Computed properties of Ca2LaInSeS3 (Pm)

Ca2LaInSeS3 was modelled from Ca2LaInSe4 (P2/m) by replacing 75% of the Se by S in an ordered pattern.

r2SCAN: meta-GGA DFT (VASP), gave the structure
HSE06: hybrid DFT (VASP), relaxed for itself
PBEsol: plane-wave DFT (VASP), relaxed for itself

Computing times, on virtual CPUs of a shared Intel Xeon server
Method | k-points | One run
r2SCAN (VASP) | 4×6×4 | 3.8 min on 2 CPUs
PBEsol (VASP) | 4×6×4 | 3.5 min on 1 CPU
MS1 (VASP) | 4×6×4 | 4.2 min on 2 CPUs
r2SCAN0 (VASP) | 2×4×2 | 2.4 min on 16 CPUs
HSE06 (VASP) | 2×4×2 | 2.5 min on 16 CPUs
One run is the wall time to compute the 8-atom cell from scratch, at fixed geometry with those k-points, plus any analysis of its bands, orbitals and charges, which differs between methods. Semilocal runs correct the energies, forces and stresses of r2SCAN0 (VASP) and HSE06 (VASP) for a coarse k-mesh, and a single run's time leaves them out.

The formation energy's elemental references include the S8 molecule. The HSE06 k-mesh is coarse, which can put its gap about 0.1 eV off.

The crystal is monoclinic (Pm). Its primitive cell in extended XYZ format, in Å:
8
Lattice="7.206 0 0.0165 0 4.1995 0 -2.3579 0 6.9572" pbc="T T T"
Ca 0.011 0 0.02
Ca -1.097 2.1 3.452
S -0.016 0 5.344
S 4.919 0 1.703
S 1.093 2.1 1.531
Se 3.684 2.1 5.315
In 2.389 0 3.473
La 3.561 2.1 0.083

La has 5 S at 2.86 to 2.98 and 1 Se at 3.02 Å; In has 4 S at 3.05 to 3.14 and 2 Se at 3.08 Å.

Property | Method and value
Band gap (eV) | r2SCAN gives 0.08, HSE06 gives 0.45, PBEsol gives 0.00
Formation energy (eV/atom) | r2SCAN gives −1.946, HSE06 gives −1.833, PBEsol gives −1.709
Volume per atom (Å³) | r2SCAN gives 26.34, HSE06 gives 26.33, PBEsol gives 25.19
Bulk modulus (GPa) | r2SCAN gives 50, PBEsol gives 51
Harmonic-mean electron mass (m_e) | HSE06 gives 0.526
Harmonic-mean hole mass (m_e) | HSE06 gives 0.47

r2SCAN0 typically makes a semiconductor's gap 0.7 eV too wide. The hybrid r2SCAN0 in the program VASP disagrees on the band gap, giving 1.20 eV.

At 0 K, PBEsol finds no imaginary vibration at the zone centre.